Relaxed structures: NaV2O5

In NaV2O5, every Na atom was replaced by Li or Rb. Each began in the structure of NaV2O5, and the atoms and the lattice relaxed within its symmetry.

LiV2O5 (Pmmn), spin-polarized, unstable to distortion according to a learned potential, relaxed in r2SCAN (VASP):
{"group": "Pmmn", "origin": 2, "cell": {"a": 3.571, "b": 11.262, "c": 4.57}, "sites": [["Li", "2a", 0.25, 0.25, 0.7277], ["O", "2b", 0.25, 0.75, 0.0189], ["O", "4e", 0.25, 0.0733, 0.9827], ["O", "4e", 0.25, 0.615, 0.5327], ["V", "4e", 0.25, 0.5983, 0.8836]]}

RbV2O5 (Pmmn), spin-polarized, unstable to distortion according to a learned potential, relaxed in r2SCAN (VASP):
{"group": "Pmmn", "origin": 2, "cell": {"a": 3.682, "b": 11.063, "c": 6.089}, "sites": [["O", "2b", 0.25, 0.75, 0.0101], ["O", "4e", 0.25, 0.0704, 0.005], ["O", "4e", 0.25, 0.6034, 0.6409], ["Rb", "2a", 0.25, 0.25, 0.6079], ["V", "4e", 0.25, 0.5968, 0.9062]]}
